Crystal record: Ti2Nb2NiCu3 (Pmm2)

Ti2Nb2NiCu3 was derived from Ti4RuCu3 (Pmm2; itself made from TiCu by substitution) by replacing Ru by Ni, then replacing 50% of the Ti by Nb in an ordered pattern.

Method
Structure relaxed by r2SCAN in the program VASP. Also run on that structure: r2SCAN-L (VASP). Relaxed separately: PBEsol (VASP) and the machine-learned potential SevenNet-0.

Computing times, on virtual CPUs of a shared Intel Xeon server
Method | k-points | One run
r2SCAN (VASP) | 13×6×7 | not given
r2SCAN (GPAW) | 13×6×7 | 4.8 min on 8 CPUs
PBEsol (VASP) | 13×6×7 | not given
r2SCAN-L (VASP) | 13×6×7 | not given
SevenNet-0 | n/a | under 1 s on 1 CPU
One run is the wall time to compute the 8-atom cell from scratch, at fixed geometry with those k-points, plus any analysis of its bands, orbitals and charges, which differs between methods.

The properties listed below are for a state with no moment on Ni. r2SCAN-L is an orbital-free form of r2SCAN, which takes the density's Laplacian in place of the kinetic energy density. The density of states is a broadened average over interpolated bands, and can be 20% or more from the value at the Fermi level itself.

Structure
{"space_group": "Pmm2 (No. 25)", "abc_angstrom": [3.091, 6.195, 6.004], "angles": [90, 90, 90], "sites": [["Nb", "1b", 0, 0.5, 0.3491], ["Ti", "2h", 0.5, 0.2571, 0.6614], ["Nb", "1a", 0, 0, 0.36], ["Cu", "2h", 0.5, 0.2471, 0.0988], ["Cu", "1a", 0, 0, 0.8909], ["Ni", "1b", 0, 0.5, 0.8796]]}

Stability
At 0 K, SevenNet-0 finds no imaginary vibration in a supercell of 16 atoms.

Properties
Formation energy (eV/atom): r2SCAN gives −0.081, PBEsol gives −0.080, SevenNet-0 gives −0.118
Volume per atom (Å³): r2SCAN gives 14.37, PBEsol gives 14.07, SevenNet-0 gives 14.52
Bulk modulus (GPa): SevenNet-0 gives 174
Density of states within 0.4 eV of E_F (states/eV per atom): r2SCAN gives 0.57, PBEsol gives 0.63, r2SCAN-L gives 0.62

It has no band gap in r2SCAN, and the states at the Fermi level are mainly Nb d and Ti d.